Magnetic moments of ErMnSi2 (Immm)

The starting structure is that of HfFeSi2 (Immm), with Hf replaced by Er, and Fe replaced by Mn.

VASP relaxed the atoms and the lattice in PBE, with PBE PAW potentials (Si, Mn_pv, Er_3), a 520 eV cutoff, Gaussian smearing of 0.1 eV and 5×5×5 k-points along the computed cell's own vectors. The spins are collinear and spin–orbit coupling is left out, so no moment has an orbital part. An atom's moment is the part within a sphere round it, so the atoms' moments needn't add up to the cell's. In a test, such moments on V to Ni lay typically 0.2 to 0.4 μB from measured ordered moments. In a test, a search of spin orders like the one below ended with antiparallel spins for three in four known antiferromagnets, and with parallel ones for seven in eight ferromagnets.

Computing times, on virtual CPUs of a shared Intel Xeon server
Method | k-points | Work | Runs | Total CPU time
PBE (VASP) | 5×5×5 | 1 cell of 24 atoms, relaxed | 4 | 7 h
A total includes any relaxation, mostly from another method's geometry, and further runs for band edges, spin states, other properties or references, whose cells and meshes can differ.

The 4f electrons of Er are frozen in the core, as in Er³⁺, so no computed moment includes theirs. By Hund's rules the free ion has 9 μB, from spin and orbit together, and a crystal's field can lower that. The PBE formation energy is against the pure elements, each relaxed by the same method, and has no fitted corrections. In a test on known compounds, such values lay typically 0.05 eV per atom from measured enthalpies, and over 0.18 in one case of ten. It doesn't show whether the crystal is stable against other compounds.

The crystal is orthorhombic, Immm (No. 71), with a = 5.249 Å, b = 8.062 Å, c = 18.083 Å. These and the sites are of the conventional cell, and the computed one has 24 atoms.

Element | Site | Position | Spin moment in PBE, without the 4f electrons of Er (μB)
Si | 8l | 0, 0.1476, 0.1409 | −0.03
Si | 4j | 1/2, 0, 0.2046 | −0.03
Si | 4e | 0.2416, 0, 0 | 0.00
Si | 4f | 0.2456, 1/2, 0 | 0.00
Si | 4i | 0, 0, 0.2836 | −0.05
Mn | 4g | 0, 0.2473, 0 | −0.05
Mn | 8k | 1/4, 1/4, 1/4 | 1.75
Er | 8l | 0, 0.2461, 0.4062 | −0.05
Er | 4j | 0, 1/2, 0.1424 | −0.10

Net spin moment of the 24-atom cell, without the 4f electrons of Er: PBE gives 6.29 μB
Formation energy: PBE gives −0.565 eV/atom
Volume: PBE gives 15.94 Å³ per atom

In PBE the state given has parallel spins, and no gap or one of under 0.1 eV. Its spins started with sizes of 4 μB on Mn. The crystal was first relaxed from a start with parallel spins, and two other patterns of signs were then tried at that geometry. The first state is the one given. The nearest other had antiparallel spins that cancel, and lay 20 meV per atom of Mn above it. An order that wasn't tried may lie lower. The relaxation kept the symmetry of the atoms and their starting spins. Any distortions of under 0.02 Å were then averaged out.